Relaxed structures: Sr2TaNbO6

One point defect at a time was put into Sr2TaNbO6: O vacancy (next to 1 Nb and 1 Ta); Ta interstitial. The perfect cell has 30 atoms. Its lattice was held, and the atoms relaxed.

Sr2TaNbO6 (P4/mmm), relaxed in r2SCAN+rVV10:
{"group": "P4/mmm", "cell": {"a": 4.024, "c": 8.058}, "sites": [["Nb", "1d", 0.5, 0.5, 0.5], ["O", "2e", 0, 0.5, 0.5], ["O", "2f", 0, 0.5, 0], ["O", "2h", 0.5, 0.5, 0.246], ["Sr", "2g", 0, 0, 0.2555], ["Ta", "1c", 0.5, 0.5, 0]]}

A neutral O vacancy (next to 1 Nb and 1 Ta) in Sr2TaNbO6 (P4/mmm), 30-atom cell, relaxed in r2SCAN:
{"group": "Cmm2", "cell": {"a": 5.704, "b": 17.113, "c": 8.079}, "sites": [["Nb", "2b", 0, 0.5, 0.4847], ["Nb", "4e", 0, 0.1663, 0.5029], ["O", "2b", 0, 0.5, 0.7579], ["O", "4c", 0.25, 0.25, 0.5139], ["O", "4c", 0.25, 0.25, 0.9851], ["O", "4e", 0, 0.1577, 0.755], ["O", "4e", 0, 0.1759, 0.2452], ["O", "8f", 0.249, 0.4168, 0.0116], ["O", "8f", 0.2496, 0.0836, 0.49], ["Sr", "2a", 0, 0, 0.2548], ["Sr", "2a", 0, 0, 0.7398], ["Sr", "4e", 0, 0.3321, 0.2572], ["Sr", "4e", 0, 0.3366, 0.7426], ["Ta", "2b", 0, 0.5, 0.0083], ["Ta", "4e", 0, 0.1667, 0.9988]]}

A neutral O vacancy (next to 1 Nb and 1 Ta) in Sr2TaNbO6 (P4/mmm), 30-atom cell, relaxed in PBEsol:
{"group": "Cmm2", "cell": {"a": 5.682, "b": 17.045, "c": 8.041}, "sites": [["Nb", "2b", 0, 0.5, 0.4868], ["Nb", "4e", 0, 0.1663, 0.5027], ["O", "2b", 0, 0.5, 0.7563], ["O", "4c", 0.25, 0.25, 0.515], ["O", "4c", 0.25, 0.25, 0.9838], ["O", "4e", 0, 0.1571, 0.7538], ["O", "4e", 0, 0.1767, 0.2464], ["O", "8f", 0.249, 0.4168, 0.0125], ["O", "8f", 0.2499, 0.0835, 0.4894], ["Sr", "2a", 0, 0, 0.2546], ["Sr", "2a", 0, 0, 0.7393], ["Sr", "4e", 0, 0.3323, 0.2572], ["Sr", "4e", 0, 0.3362, 0.7426], ["Ta", "2b", 0, 0.5, 0.0085], ["Ta", "4e", 0, 0.1666, 0.9987]]}

A neutral O vacancy (next to 1 Nb and 1 Ta) in Sr2TaNbO6 (P4/mmm), 30-atom cell, relaxed in r2SCAN+rVV10:
{"group": "Cmm2", "cell": {"a": 5.691, "b": 17.073, "c": 8.058}, "sites": [["Nb", "2b", 0, 0.5, 0.484], ["Nb", "4e", 0, 0.1663, 0.5029], ["O", "2b", 0, 0.5, 0.7576], ["O", "4c", 0.25, 0.25, 0.5142], ["O", "4c", 0.25, 0.25, 0.9847], ["O", "4e", 0, 0.1575, 0.7547], ["O", "4e", 0, 0.1761, 0.2455], ["O", "8f", 0.249, 0.4167, 0.012], ["O", "8f", 0.2496, 0.0836, 0.4896], ["Sr", "2a", 0, 0, 0.2547], ["Sr", "2a", 0, 0, 0.7402], ["Sr", "4e", 0, 0.332, 0.257], ["Sr", "4e", 0, 0.3368, 0.7429], ["Ta", "2b", 0, 0.5, 0.0093], ["Ta", "4e", 0, 0.1667, 0.9988]]}

A neutral Ta interstitial in Sr2TaNbO6 (P4/mmm), 30-atom cell, relaxed in r2SCAN:
{"group": "Cmmm", "cell": {"a": 5.704, "b": 17.113, "c": 8.079}, "sites": [["Nb", "2c", 0, 0.5, 0.5], ["Nb", "4j", 0, 0.1702, 0.5], ["O", "4e", 0.25, 0.25, 0], ["O", "4f", 0.25, 0.25, 0.5], ["O", "4l", 0, 0.5, 0.2515], ["O", "8n", 0, 0.17, 0.2491], ["O", "8p", 0.2303, 0.4092, 0], ["O", "8q", 0.2415, 0.4117, 0.5], ["Sr", "4k", 0, 0, 0.3286], ["Sr", "8n", 0, 0.3339, 0.252], ["Ta", "2a", 0, 0, 0], ["Ta", "2b", 0, 0.5, 0], ["Ta", "4i", 0, 0.1658, 0]]}

A neutral Ta interstitial in Sr2TaNbO6 (P4/mmm), 30-atom cell, relaxed in PBEsol:
{"group": "Cmmm", "cell": {"a": 5.682, "b": 17.045, "c": 8.041}, "sites": [["Nb", "2c", 0, 0.5, 0.5], ["Nb", "4j", 0, 0.17, 0.5], ["O", "4e", 0.25, 0.25, 0], ["O", "4f", 0.25, 0.25, 0.5], ["O", "4l", 0, 0.5, 0.2518], ["O", "8n", 0, 0.1699, 0.2497], ["O", "8p", 0.2304, 0.4094, 0], ["O", "8q", 0.2413, 0.4118, 0.5], ["Sr", "4k", 0, 0, 0.3292], ["Sr", "8n", 0, 0.334, 0.2524], ["Ta", "2a", 0, 0, 0], ["Ta", "2b", 0, 0.5, 0], ["Ta", "4i", 0, 0.1659, 0]]}

A neutral Ta interstitial in Sr2TaNbO6 (P4/mmm), 30-atom cell, relaxed in r2SCAN+rVV10:
{"group": "Cmmm", "cell": {"a": 5.691, "b": 17.073, "c": 8.058}, "sites": [["Nb", "2c", 0, 0.5, 0.5], ["Nb", "4j", 0, 0.1701, 0.5], ["O", "4e", 0.25, 0.25, 0], ["O", "4f", 0.25, 0.25, 0.5], ["O", "4l", 0, 0.5, 0.2515], ["O", "8n", 0, 0.1699, 0.2492], ["O", "8p", 0.2296, 0.409, 0], ["O", "8q", 0.2411, 0.4116, 0.5], ["Sr", "4k", 0, 0, 0.3285], ["Sr", "8n", 0, 0.3338, 0.2519], ["Ta", "2a", 0, 0, 0], ["Ta", "2b", 0, 0.5, 0], ["Ta", "4i", 0, 0.1657, 0]]}
